Relaxed structures: Cd5HgSe4Te2

In Cd5HgSe4Te2, one Te atom in 6 (next to 3 Cd and 1 Hg) was replaced by As or Bi. All runs used one cell of 36 atoms, in which the atoms and the lattice relaxed.

Cd5HgSe4Te2 (Cm), relaxed in r2SCAN:
{"group": "Cm", "cell": {"a": 16.432, "b": 4.447, "c": 10.573, "beta": 105.6}, "sites": [["Cd", "2a", 0.0577, 0, 0.5969], ["Cd", "2a", 0.1042, 0, 0.2281], ["Cd", "2a", 0.2282, 0.5, 0.9348], ["Cd", "2a", 0.2796, 0.5, 0.5543], ["Cd", "2a", 0.4407, 0, 0.8984], ["Hg", "2a", 0.3894, 0, 0.2857], ["Se", "2a", 0.0122, 0.5, 0.1582], ["Se", "2a", 0.185, 0, 0.4849], ["Se", "2a", 0.3502, 0.5, 0.8159], ["Se", "2a", 0.4038, 0.5, 0.4331], ["Te", "2a", 0.0667, 0.5, 0.76], ["Te", "2a", 0.2341, 0, 0.0979]]}

Cd5HgSe4Te2 (Cm), relaxed in r2SCAN+D3(BJ):
{"group": "Cm", "cell": {"a": 16.342, "b": 4.421, "c": 10.512, "beta": 105.64}, "sites": [["Cd", "2a", 0.0582, 0, 0.5966], ["Cd", "2a", 0.104, 0, 0.2283], ["Cd", "2a", 0.2282, 0.5, 0.9343], ["Cd", "2a", 0.2799, 0.5, 0.5544], ["Cd", "2a", 0.4408, 0, 0.8989], ["Hg", "2a", 0.389, 0, 0.2857], ["Se", "2a", 0.012, 0.5, 0.1587], ["Se", "2a", 0.1854, 0, 0.4849], ["Se", "2a", 0.3504, 0.5, 0.8159], ["Se", "2a", 0.4039, 0.5, 0.4331], ["Te", "2a", 0.0664, 0.5, 0.7598], ["Te", "2a", 0.2335, 0, 0.0976]]}

As substituting for Te (next to 3 Cd and 1 Hg) in Cd5HgSe4Te2 (Cm), 1 in 6, relaxed in r2SCAN:
36
Lattice="2.8305 0 -10.1858 8.2281 -6.5689 -0.0238 -8.2281 -6.5689 0.0238" pbc="T T T"
Cd 7.081 -8.759 -9.552
Cd -1.136 -6.723 -9.576
Cd 7.092 -4.225 -9.599
Cd 3.508 -10.964 -9.175
Cd 3.508 -6.554 -9.175
Cd 3.497 -2.19 -9.186
Se 4.767 -8.759 -8.315
Se -3.439 -6.577 -8.294
Se 4.789 -4.371 -8.317
Te 1.03 -10.956 -7.779
Te 1.03 -6.561 -7.779
Te 1.028 -2.19 -7.78
Cd 0.727 -8.759 -6.069
Cd 8.941 -6.576 -6.08
Cd 0.713 -4.372 -6.056
Cd 5.2 -8.759 -5.662
Cd 5.175 -4.363 -5.657
Cd -3.054 -6.585 -5.633
Se -1.658 -8.759 -4.9
Se 6.553 -6.561 -4.933
Se -1.675 -4.387 -4.909
Se 2.813 -8.759 -4.433
Se -5.434 -6.625 -4.397
Se 2.794 -4.323 -4.421
Hg 2.621 -10.981 -2.95
Hg 2.621 -6.536 -2.95
Hg 2.908 -2.19 -2.697
Cd 7.181 -6.58 -2.32
Cd -1.047 -4.368 -2.296
Cd -1.224 -8.759 -2.229
Se 0.261 -10.929 -1.622
Se 0.261 -6.588 -1.622
Se 0.314 -2.19 -1.633
Te 4.645 -6.527 -1.028
Te -3.583 -4.422 -1.004
As -3.491 -8.759 -0.94

As substituting for Te (next to 3 Cd and 1 Hg) in Cd5HgSe4Te2 (Cm), 1 in 6, relaxed in PBEsol:
36
Lattice="2.8067 0 -10.0953 8.1552 -6.5051 -0.0246 -8.1552 -6.5051 0.0246" pbc="T T T"
Cd 7.018 -8.673 -9.463
Cd -1.126 -6.659 -9.491
Cd 7.029 -4.183 -9.516
Cd 3.475 -10.858 -9.095
Cd 3.475 -6.489 -9.095
Cd 3.465 -2.168 -9.1
Se 4.723 -8.674 -8.238
Se -3.408 -6.513 -8.217
Se 4.747 -4.329 -8.242
Te 1.02 -10.853 -7.718
Te 1.02 -6.494 -7.718
Te 1.021 -2.168 -7.71
Cd 0.724 -8.673 -6.026
Cd 8.864 -6.51 -6.027
Cd 0.709 -4.332 -6.002
Cd 5.16 -8.673 -5.612
Cd -3.022 -6.523 -5.583
Cd 5.133 -4.319 -5.607
Se -1.636 -8.673 -4.855
Se 6.498 -6.496 -4.884
Se -1.657 -4.346 -4.86
Se 2.79 -8.673 -4.399
Se -5.382 -6.56 -4.356
Se 2.773 -4.282 -4.38
Hg 2.601 -10.869 -2.924
Hg 2.601 -6.478 -2.924
Hg 2.858 -2.168 -2.687
Cd 7.111 -6.515 -2.291
Cd -1.044 -4.327 -2.267
Cd -1.211 -8.674 -2.207
Se 0.264 -10.821 -1.61
Se 0.264 -6.526 -1.61
Se 0.315 -2.168 -1.618
Te 4.605 -6.464 -1.013
Te -3.55 -4.378 -0.988
As -3.465 -8.674 -0.94

As substituting for Te (next to 3 Cd and 1 Hg) in Cd5HgSe4Te2 (Cm), 1 in 6, relaxed in r2SCAN+D3(BJ):
36
Lattice="2.8152 0 -10.1344 8.1881 -6.5186 -0.0225 -8.1881 -6.5186 0.0225" pbc="T T T"
Cd 7.039 -8.691 -9.505
Cd -1.134 -6.673 -9.517
Cd 7.054 -4.191 -9.539
Cd 3.487 -10.88 -9.134
Cd 3.487 -6.503 -9.134
Cd 3.475 -2.173 -9.146
Se 4.74 -8.691 -8.271
Se 4.761 -4.337 -8.271
Se -3.427 -6.527 -8.248
Te 1.026 -10.875 -7.742
Te 1.026 -6.508 -7.742
Te 1.02 -2.173 -7.748
Cd 0.718 -8.691 -6.036
Cd 8.887 -6.528 -6.045
Cd 0.699 -4.336 -6.023
Cd 5.17 -8.691 -5.635
Cd -3.047 -6.537 -5.604
Cd 5.141 -4.327 -5.626
Se -1.651 -8.691 -4.872
Se 6.514 -6.509 -4.903
Se -1.674 -4.355 -4.881
Se 2.798 -8.691 -4.414
Se -5.414 -6.583 -4.38
Se 2.774 -4.281 -4.402
Hg 2.617 -10.901 -2.938
Hg 2.617 -6.482 -2.938
Hg 2.903 -2.173 -2.677
Cd 7.149 -6.529 -2.307
Cd -1.04 -4.336 -2.284
Cd -1.211 -8.691 -2.218
Se 0.269 -10.844 -1.617
Se 0.269 -6.539 -1.617
Se 0.323 -2.173 -1.631
Te 4.627 -6.471 -1.022
Te -3.561 -4.393 -1
As -3.463 -8.691 -0.932

As substituting for Te (next to 3 Cd and 1 Hg) in Cd5HgSe4Te2 (Cm), 1 in 6, relaxed in HSE06:
36
Lattice="2.8177 0 -10.2438 8.2441 -6.5418 -0.0091 -8.2441 -6.5418 0.0091" pbc="T T T"
Cd 7.092 -8.722 -9.604
Cd -1.145 -6.707 -9.605
Cd 7.099 -4.196 -9.614
Cd 3.504 -10.916 -9.223
Cd 3.504 -6.529 -9.223
Cd 3.482 -2.181 -9.236
Se 4.779 -8.722 -8.355
Se 4.787 -4.349 -8.35
Se -3.457 -6.554 -8.341
Te 1.021 -10.904 -7.833
Te 1.021 -6.541 -7.833
Te 1.009 -2.181 -7.839
Cd 0.736 -8.722 -6.095
Cd 8.962 -6.549 -6.106
Cd 0.718 -4.354 -6.097
Cd 5.203 -8.722 -5.69
Cd -3.069 -6.559 -5.67
Cd 5.175 -4.344 -5.679
Se 6.57 -6.534 -4.951
Se -1.657 -8.722 -4.93
Se -1.674 -4.369 -4.941
Se 2.815 -8.722 -4.448
Se -5.457 -6.587 -4.436
Se 2.787 -4.316 -4.445
Hg 2.605 -10.93 -2.953
Hg 2.605 -6.514 -2.953
Hg 2.872 -2.181 -2.739
Cd -1.227 -8.722 -2.251
Cd 7.181 -6.551 -2.33
Cd -1.063 -4.352 -2.321
Se 0.258 -10.886 -1.618
Se 0.258 -6.559 -1.618
Se 0.301 -2.181 -1.631
As -3.53 -8.722 -1.001
Te 4.638 -6.478 -1.04
Te -3.606 -4.425 -1.031

Bi substituting for Te (next to 3 Cd and 1 Hg) in Cd5HgSe4Te2 (Cm), 1 in 6, relaxed in r2SCAN:
36
Lattice="2.8507 0 -10.2991 8.2806 -6.5581 -0.0258 -8.2806 -6.5581 0.0258" pbc="T T T"
Cd 7.127 -8.744 -9.716
Cd -1.217 -6.57 -9.468
Cd 7.064 -4.36 -9.494
Cd 3.509 -10.915 -9.306
Cd 3.509 -6.574 -9.306
Cd 3.465 -2.186 -9.289
Se 4.816 -8.744 -8.425
Se 4.725 -4.377 -8.356
Se -3.555 -6.553 -8.331
Te 0.986 -2.186 -7.886
Te 1.06 -10.955 -7.847
Te 1.06 -6.533 -7.847
Cd 0.786 -8.744 -6.163
Cd 8.993 -6.583 -6.151
Cd 0.712 -4.347 -6.125
Cd 5.221 -8.744 -5.744
Cd -3.095 -6.566 -5.666
Cd 5.186 -4.365 -5.691
Se -1.635 -8.744 -5.041
Se 6.595 -6.553 -4.988
Se -1.686 -4.377 -4.963
Se 2.846 -8.744 -4.48
Se -5.487 -6.625 -4.476
Se 2.794 -4.305 -4.502
Hg 2.69 -10.995 -3.017
Hg 2.69 -6.493 -3.017
Hg 2.837 -2.186 -2.73
Cd -0.979 -8.744 -2.445
Cd 7.214 -6.558 -2.365
Cd -1.067 -4.372 -2.339
Se 0.33 -10.946 -1.658
Se 0.33 -6.542 -1.658
Se 0.258 -2.186 -1.629
Te 4.674 -6.469 -1.047
Te -3.607 -4.461 -1.021
Bi -3.38 -8.744 -0.907

Bi substituting for Te (next to 3 Cd and 1 Hg) in Cd5HgSe4Te2 (Cm), 1 in 6, relaxed in PBEsol:
36
Lattice="2.8459 0 -10.2076 8.2088 -6.5006 -0.0416 -8.2088 -6.5006 0.0416" pbc="T T T"
Cd 7.089 -8.667 -9.625
Cd -1.202 -6.51 -9.384
Cd 7.007 -4.325 -9.425
Cd 3.492 -10.814 -9.229
Cd 3.492 -6.521 -9.229
Cd 3.453 -2.167 -9.2
Se 4.792 -8.667 -8.359
Se 4.692 -4.343 -8.286
Se -3.516 -6.492 -8.245
Te 1.064 -10.861 -7.787
Te 1.064 -6.474 -7.787
Te 1.003 -2.167 -7.801
Cd 0.789 -8.667 -6.117
Cd 8.938 -6.519 -6.102
Cd 0.729 -4.315 -6.061
Cd 5.196 -8.667 -5.705
Cd -3.048 -6.507 -5.608
Cd 5.161 -4.327 -5.649
Se -1.606 -8.667 -4.994
Se 6.557 -6.496 -4.957
Se -1.652 -4.338 -4.916
Se 2.838 -8.667 -4.454
Se -5.413 -6.56 -4.406
Se 2.796 -4.274 -4.448
Hg 2.669 -10.878 -2.983
Hg 2.669 -6.457 -2.983
Hg 2.759 -2.167 -2.726
Cd -0.973 -8.667 -2.419
Cd 7.149 -6.495 -2.356
Cd -1.06 -4.339 -2.314
Se 0.333 -10.847 -1.65
Se 0.333 -6.488 -1.65
Se 0.257 -2.167 -1.613
Te 4.645 -6.417 -1.037
Te -3.564 -4.417 -0.996
Bi -3.36 -8.667 -0.902

Bi substituting for Te (next to 3 Cd and 1 Hg) in Cd5HgSe4Te2 (Cm), 1 in 6, relaxed in r2SCAN+D3(BJ):
36
Lattice="2.837 0 -10.2394 8.2383 -6.5112 -0.0264 -8.2383 -6.5112 0.0264" pbc="T T T"
Cd 7.083 -8.682 -9.674
Cd -1.216 -6.53 -9.4
Cd 7.022 -4.322 -9.426
Cd 3.488 -10.836 -9.259
Cd 3.488 -6.528 -9.259
Cd 3.44 -2.17 -9.239
Se 4.791 -8.682 -8.378
Se -3.546 -6.507 -8.277
Se 4.692 -4.345 -8.303
Te 1.059 -10.881 -7.8
Te 1.059 -6.482 -7.8
Te 0.973 -2.17 -7.85
Cd 0.782 -8.682 -6.124
Cd 8.934 -6.541 -6.113
Cd 0.696 -4.311 -6.086
Cd 5.19 -8.682 -5.717
Cd 5.151 -4.33 -5.656
Cd -3.087 -6.522 -5.63
Se -1.628 -8.682 -5.014
Se 6.552 -6.505 -4.957
Se -1.686 -4.347 -4.931
Se 2.833 -8.682 -4.454
Se 2.772 -4.259 -4.476
Se -5.466 -6.593 -4.45
Hg 2.693 -10.923 -3.004
Hg 2.693 -6.44 -3.004
Hg 2.835 -2.17 -2.7
Cd -0.961 -8.682 -2.438
Cd 7.18 -6.51 -2.352
Cd -1.058 -4.342 -2.326
Se 0.342 -10.869 -1.655
Se 0.342 -6.495 -1.655
Se 0.268 -2.17 -1.626
Te 4.66 -6.41 -1.039
Te -3.579 -4.442 -1.012
Bi -3.339 -8.682 -0.89

Bi substituting for Te (next to 3 Cd and 1 Hg) in Cd5HgSe4Te2 (Cm), 1 in 6, relaxed in HSE06:
36
Lattice="2.8577 0 -10.2898 8.2852 -6.5907 -0.0301 -8.2852 -6.5907 0.0301" pbc="T T T"
Cd 7.155 -8.788 -9.707
Cd -1.201 -6.6 -9.472
Cd 7.084 -4.384 -9.502
Cd 3.528 -10.968 -9.283
Cd 3.528 -6.607 -9.283
Cd 3.487 -2.197 -9.272
Se 4.836 -8.788 -8.42
Se 4.745 -4.399 -8.354
Se -3.54 -6.585 -8.324
Te 1.007 -2.197 -7.868
Te 1.068 -10.995 -7.841
Te 1.068 -6.58 -7.841
Cd 9.017 -6.604 -6.166
Cd 0.792 -8.788 -6.149
Cd 0.732 -4.38 -6.136
Cd 5.238 -8.788 -5.733
Cd -3.08 -6.597 -5.655
Cd 5.205 -4.388 -5.685
Se -1.632 -8.788 -5.025
Se 6.614 -6.586 -4.995
Se -1.671 -4.399 -4.965
Se 2.855 -8.788 -4.465
Se -5.482 -6.628 -4.459
Se 2.803 -4.357 -4.489
Hg 2.668 -11.029 -2.995
Hg 2.668 -6.546 -2.995
Hg 2.779 -2.197 -2.795
Cd -1.001 -8.788 -2.414
Cd 7.211 -6.59 -2.365
Cd -1.074 -4.394 -2.335
Se 0.317 -10.999 -1.648
Se 0.317 -6.576 -1.648
Se 0.248 -2.197 -1.625
Te 4.673 -6.507 -1.049
Te -3.612 -4.478 -1.019
Bi -3.442 -8.788 -0.949
